Relaxed structures: K2SnCl6

In K2SnCl6, every K atom was replaced by Na or Cs. Each began in the structure of K2SnCl6, and the atoms and the lattice relaxed within its symmetry.

K2SnCl6 (Fm-3m), unstable to distortion according to a learned potential, relaxed in TPSS (VASP):
{"group": "Fm-3m", "cell": {"a": 10.322}, "sites": [["Cl", "24e", 0, 0, 0.2386], ["K", "8c", 0.25, 0.25, 0.25], ["Sn", "4a", 0, 0, 0]]}

Na2SnCl6 (Fm-3m), unstable to distortion according to a learned potential, relaxed in TPSS (VASP):
{"group": "Fm-3m", "cell": {"a": 10.013}, "sites": [["Cl", "24e", 0, 0, 0.2449], ["Na", "8c", 0.25, 0.25, 0.25], ["Sn", "4a", 0, 0, 0]]}

Cs2SnCl6 (Fm-3m), relaxed in TPSS (VASP):
{"group": "Fm-3m", "cell": {"a": 10.832}, "sites": [["Cl", "24e", 0, 0, 0.2282], ["Cs", "8c", 0.25, 0.25, 0.25], ["Sn", "4a", 0, 0, 0]]}
